CaRuAsF (P4/nmm)

The starting structure is a calculated one, made by putting other elements into a structure from the Materials Project or the Crystallography Open Database and relaxing it with the learned potential PET-OMat.

The geometry is from r2SCAN (VASP, 520 eV cutoff) under symmetry constraints. Values from PBEsol (Quantum ESPRESSO) and the machine-learned potential PET-MAD-S 1.6 follow a separate relaxation.

Computing times, on virtual CPUs of a shared Intel Xeon server
Method | k-points | One run
r2SCAN (VASP) | 10×10×5 | not given
r2SCAN (GPAW) | 10×10×5 | 3 min on 8 CPUs
PBEsol (Quantum ESPRESSO) | 10×10×5 | not given
PET-MAD-S 1.6 | n/a | under 1 s on 1 CPU
PBEsol+DMFT (w2dynamics) | 8×8×4 | not given
One run is the wall time to compute the 8-atom cell from scratch, at fixed geometry with those k-points, plus any analysis of its bands, orbitals and charges, which differs between methods. DMFT's k-points and times are for primitive cells, which can have fewer atoms, and one run covers its bands and all the iterations of its loop.

The density of states is a broadened average over interpolated bands, and can be 20% or more from the value at the Fermi level itself.

The crystal is tetragonal (P4/nmm). Its primitive cell in fractional coordinates:
a, b, c = 4.053, 4.053, 8.109 Å; α, β, γ = 90°, 90°, 90°
F 0 0 0.5
F 0.5 0.5 0.5
Ca 0.5 0 0.3484
Ca 0 0.5 0.6516
As 0.5 0 0.8365
As 0 0.5 0.1635
Ru 0 0 0
Ru 0.5 0.5 0

At 0 K, PET-MAD-S 1.6 finds no imaginary vibration in a supercell of 32 atoms.

Formation energy (eV/atom): r2SCAN gives −2.083, PBEsol gives −1.911, PET-MAD-S 1.6 gives −2.085
Volume per atom (Å³): r2SCAN gives 16.65, PBEsol gives 16.21, PET-MAD-S 1.6 gives 16.71
Bulk modulus (GPa): PET-MAD-S 1.6 gives 85
Density of states at E_F (states/eV per atom): r2SCAN gives 0.23, PBEsol gives 0.24

It has no band gap in r2SCAN, and the states at the Fermi level are mainly Ru d. Dynamical mean-field theory (PBEsol+DMFT in w2dynamics; U = 4.8 eV and J = 0.62 eV on Ru d; a static U of 2 eV on As p and 12 eV on F p) describes the paramagnet at 600 K. Such results depend on U and J, and some true Mott insulators stay metals. The paramagnet is a Fermi liquid. It has a mass enhancement of 1.2 and no large unscreened d moment.